Computed properties of La3HgO (Pm-3m)

La3HgO was modelled from La3ZnO (Pm-3m) by replacing Zn by Hg.

How was it computed?
VASP relaxed the cell in r2SCAN, with PBE PAW potentials (O, La, Hg), a 520 eV cutoff, Gaussian smearing of 0.1 eV. That geometry also served for the hybrid HSE06 (VASP). A copy was also relaxed with PBEsol (Quantum ESPRESSO) and the machine-learned potential MACE-MPA-0.

Computing times, on virtual CPUs of a shared Intel Xeon server
Method | k-points | One run
r2SCAN (VASP) | 8×8×8 | not given
PBEsol (Quantum ESPRESSO) | 8×8×8 | 95 s on 4 CPUs
MVS (VASP) | 8×8×8 | not given
r2SCAN+rVV10 (VASP) | 8×8×8 | not given
HSE06 (VASP) | 6×6×6 | not given
MACE-MPA-0 | n/a | under 1 s on 1 CPU
One run is the wall time to compute the 5-atom cell from scratch, at fixed geometry with those k-points, plus any analysis of its bands, orbitals and charges, which differs between methods. HSE06 (VASP) takes its exact exchange from every second k-point along each axis.

HSE06 tends to make a metal's bands too wide and its moments too large, so a GGA is often nearer to measurement. The density of states is a broadened average over interpolated bands, and can be 20% or more from the value at the Fermi level itself.

Where are the atoms?
The crystal is cubic (Pm-3m). Its primitive cell in JSON:
{"lattice_angstrom": [[5.0488, 0.0, 0.0], [0.0, 5.0488, 0.0], [0.0, 0.0, 5.0488]], "species": ["O", "Hg", "La", "La", "La"], "fractional": [[0.5, 0.5, 0.5], [0.0, 0.0, 0.0], [0.0, 0.5, 0.5], [0.5, 0.0, 0.5], [0.5, 0.5, 0.0]]}

What does the calculation predict?
Property | Method and value
Formation energy (eV/atom) | r2SCAN gives −1.517, PBEsol gives −1.431
Volume per atom (Å³) | r2SCAN gives 25.74, PBEsol gives 24.77, MACE-MPA-0 gives 25.46
Bulk modulus (GPa) | MACE-MPA-0 gives 68
Density of states at E_F (states/eV per atom) | r2SCAN gives 0.66, HSE06 gives 0.43, PBEsol gives 0.70

It has no band gap in r2SCAN, and the states at the Fermi level are mainly La d. It has none in HSE06 either.

What is known of its stability?
At 0 K, MACE-MPA-0 finds it unstable, with imaginary vibration in a supercell of 40 atoms (down to 30i cm⁻¹).